Relaxed structures: TaSn2S4Se2

One point defect at a time was put into TaSn2S4Se2: Ta vacancy; Sn interstitial. The perfect cell has 36 atoms. Its lattice was held, and the atoms relaxed.

TaSn2S4Se2 (P-3m1), relaxed in r2SCAN+D3(BJ):
{"group": "P-3m1", "cell": {"a": 3.618, "c": 18.116}, "sites": [["S", "2d", "1/3", "2/3", 0.0776], ["S", "2d", "1/3", "2/3", 0.4165], ["Se", "2d", "1/3", "2/3", 0.7555], ["Sn", "2c", 0, 0, 0.3347], ["Ta", "1a", 0, 0, 0]]}

TaSn2S4Se2 (P-3m1), relaxed in rVV10:
{"group": "P-3m1", "cell": {"a": 3.689, "c": 17.978}, "sites": [["S", "2d", "1/3", "2/3", 0.0786], ["S", "2d", "1/3", "2/3", 0.4199], ["Se", "2d", "1/3", "2/3", 0.7576], ["Sn", "2c", 0, 0, 0.3357], ["Ta", "1a", 0, 0, 0]]}

A neutral Ta vacancy in TaSn2S4Se2 (P-3m1), 36-atom cell, relaxed in r2SCAN+D3(BJ):
35
Lattice="7.2364 0 0 -3.6182 6.2669 0 0 0 18.1162" pbc="T T T"
Ta -0.008 6.074 0.125
S -1.715 5.17 1.341
S 1.742 5.183 1.308
S 3.619 2.042 1.422
S -0.004 2.186 1.362
Se 1.807 1.064 4.397
Se 5.435 1.063 4.396
Se 0.005 4.203 4.386
Se 3.62 4.202 4.396
Sn 0.003 0.021 6.043
Sn 3.621 0.021 6.036
Sn -1.805 3.156 6.034
Sn 1.811 3.156 6.036
S 0.002 2.113 7.521
S 3.621 2.111 7.517
S -1.806 5.243 7.522
S 1.811 5.244 7.523
S 1.811 1.069 10.574
S 5.422 1.069 10.575
S -0.002 4.208 10.577
S 3.617 4.206 10.568
Sn -0.002 0.025 12.052
Sn 3.616 0.029 12.067
Sn -1.812 3.161 12.055
Sn 1.809 3.16 12.054
Se -0.002 2.111 13.694
Se 3.616 2.127 13.705
Se -1.816 5.247 13.7
Se 1.812 5.247 13.7
S 1.915 1.096 16.715
S 5.319 1.104 16.706
S 0 4.146 16.69
S 3.614 4.156 16.97
Ta 5.423 2.941 18.032
Ta 1.792 2.915 18.075

A neutral Ta vacancy in TaSn2S4Se2 (P-3m1), 36-atom cell, relaxed in rVV10:
35
Lattice="7.3781 0 0 -3.689 6.3896 0 0 0 17.9778" pbc="T T T"
Ta 1.91 2.95 0.01
Ta -0.036 6.187 0.147
S 1.749 5.31 1.332
S 3.698 2.084 1.441
S -0.029 2.26 1.356
S -1.768 5.284 1.357
Se 1.841 1.073 4.319
Se 5.549 1.073 4.315
Se 0.008 4.277 4.293
Se 3.694 4.28 4.315
Sn 0.006 0.012 6.016
Sn 3.695 0.013 5.998
Sn -1.837 3.211 5.994
Sn 1.849 3.211 5.997
S 0.005 2.149 7.519
S 3.696 2.145 7.51
S -1.835 5.336 7.52
S 1.847 5.337 7.522
S 1.849 1.086 10.438
S 5.523 1.087 10.441
S -0.004 4.289 10.446
S 3.688 4.282 10.431
Sn -0.004 0.022 11.942
Sn 3.685 0.026 11.973
Sn -1.849 3.219 11.956
Sn 1.843 3.219 11.951
Se 0 2.145 13.634
Se -1.861 5.35 13.644
Se 1.851 5.347 13.644
Se 3.684 2.169 13.659
S -0.032 4.26 16.527
S 1.945 1.134 16.578
S 5.436 1.142 16.555
S 3.647 4.221 16.806
Ta 5.585 3.042 17.823

A neutral Sn interstitial in TaSn2S4Se2 (P-3m1), 36-atom cell, relaxed in r2SCAN+D3(BJ):
{"group": "P3m1", "cell": {"a": 7.236, "c": 18.116}, "sites": [["S", "1b", "1/3", "2/3", 0.587], ["S", "1b", "1/3", "2/3", 0.8999], ["S", "1c", "2/3", "1/3", 0.0476], ["S", "1c", "2/3", "1/3", 0.4229], ["S", "3d", 0.1634, 0.3268, 0.0756], ["S", "3d", 0.1767, 0.3534, 0.4324], ["S", "3d", 0.3305, 0.1652, 0.9213], ["S", "3d", 0.3361, 0.168, 0.5849], ["Se", "1b", "1/3", "2/3", 0.25], ["Se", "1c", "2/3", "1/3", 0.7581], ["Se", "3d", 0.1645, 0.329, 0.7567], ["Se", "3d", 0.3086, 0.1543, 0.2492], ["Sn", "1a", 0, 0, 0.3707], ["Sn", "1a", 0, 0, 0.6652], ["Sn", "1c", "2/3", "1/3", 0.1791], ["Sn", "3d", 0.0048, 0.5024, 0.3435], ["Sn", "3d", 0.5, 0, 0.6682], ["Ta", "1a", 0, 0, 0.985], ["Ta", "3d", 0.0637, 0.5319, 0.9938]]}

A neutral Sn interstitial in TaSn2S4Se2 (P-3m1), 36-atom cell, relaxed in rVV10:
{"group": "P3m1", "cell": {"a": 7.378, "c": 17.978}, "sites": [["S", "1b", "1/3", "2/3", 0.5848], ["S", "1b", "1/3", "2/3", 0.8974], ["S", "1c", "2/3", "1/3", 0.0453], ["S", "1c", "2/3", "1/3", 0.4271], ["S", "3d", 0.164, 0.328, 0.0752], ["S", "3d", 0.1768, 0.3537, 0.4379], ["S", "3d", 0.3292, 0.1646, 0.9187], ["S", "3d", 0.3377, 0.1689, 0.5817], ["Se", "1b", "1/3", "2/3", 0.2481], ["Se", "1c", "2/3", "1/3", 0.7609], ["Se", "3d", 0.1634, 0.3267, 0.7585], ["Se", "3d", 0.3033, 0.1517, 0.2471], ["Sn", "1a", 0, 0, 0.3755], ["Sn", "1a", 0, 0, 0.6629], ["Sn", "1c", "2/3", "1/3", 0.1806], ["Sn", "3d", 0.0058, 0.5029, 0.3458], ["Sn", "3d", 0.5, 0, 0.6679], ["Ta", "1a", 0, 0, 0.9827], ["Ta", "3d", 0.0633, 0.5316, 0.9929]]}
